Relaxed structures: AuZn5

The crystal structure of AuZn5 was changed from Cmmm to P-62m, P4/mmm, Amm2 or F-43m. The composition was held, and the atoms and the lattice relaxed within each structure's symmetry.

AuZn5 (Cmmm), relaxed in PBEsol (GPAW):
{"group": "Cmmm", "cell": {"a": 3.845, "b": 11.771, "c": 3.821}, "sites": [["Au", "2a", 0, 0, 0], ["Zn", "2c", 0, 0.5, 0.5], ["Zn", "4i", 0, 0.3317, 0], ["Zn", "4j", 0, 0.1724, 0.5]]}

AuZn5 (Cmmm), relaxed in AM05 (VASP):
{"group": "Cmmm", "cell": {"a": 3.843, "b": 11.763, "c": 3.818}, "sites": [["Au", "2a", 0, 0, 0], ["Zn", "2c", 0, 0.5, 0.5], ["Zn", "4i", 0, 0.332, 0], ["Zn", "4j", 0, 0.1718, 0.5]]}

AuZn5 (Cmmm), relaxed in OFR2 (VASP):
{"group": "Cmmm", "cell": {"a": 3.846, "b": 11.762, "c": 3.818}, "sites": [["Au", "2a", 0, 0, 0], ["Zn", "2c", 0, 0.5, 0.5], ["Zn", "4i", 0, 0.3316, 0], ["Zn", "4j", 0, 0.1725, 0.5]]}

AuZn5 (P-62m), relaxed in PBEsol (GPAW):
{"group": "P-62m", "cell": {"a": 4.774, "c": 4.351}, "sites": [["Au", "1a", 0, 0, 0], ["Zn", "2c", "1/3", "2/3", 0], ["Zn", "3g", 0, 0.3412, 0.5]]}

AuZn5 (P4/mmm), relaxed in PBEsol (GPAW):
{"group": "P4/mmm", "cell": {"a": 2.8, "c": 11.175}, "sites": [["Au", "1a", 0, 0, 0], ["Zn", "1d", 0.5, 0.5, 0.5], ["Zn", "2g", 0, 0, 0.3367], ["Zn", "2h", 0.5, 0.5, 0.1766]]}

AuZn5 (Amm2), relaxed in PBEsol (GPAW):
{"group": "Amm2", "cell": {"a": 4.269, "b": 2.847, "c": 14.279}, "sites": [["Au", "2a", 0, 0, 0.9995], ["Zn", "2a", 0, 0, 0.3332], ["Zn", "2a", 0, 0, 0.6706], ["Zn", "2b", 0.5, 0, 0.2234], ["Zn", "2b", 0.5, 0, 0.5606], ["Zn", "2b", 0.5, 0, 0.8851]]}

AuZn5 (F-43m), unstable to distortion according to a learned potential, relaxed in PBEsol (GPAW):
{"group": "F-43m", "cell": {"a": 7.03}, "sites": [["Au", "4a", 0, 0, 0], ["Zn", "4c", 0.25, 0.25, 0.25], ["Zn", "16e", 0.1251, 0.1251, 0.6251]]}

AuZn5 (F-43m), unstable to distortion according to a learned potential, relaxed in AM05 (VASP):
{"group": "F-43m", "cell": {"a": 7.026}, "sites": [["Au", "4a", 0, 0, 0], ["Zn", "4c", 0.25, 0.25, 0.25], ["Zn", "16e", 0.1251, 0.1251, 0.6251]]}

AuZn5 (F-43m), unstable to distortion according to a learned potential, relaxed in OFR2 (VASP):
{"group": "F-43m", "cell": {"a": 7.037}, "sites": [["Au", "4a", 0, 0, 0], ["Zn", "4c", 0.25, 0.25, 0.25], ["Zn", "16e", 0.1251, 0.1251, 0.6251]]}
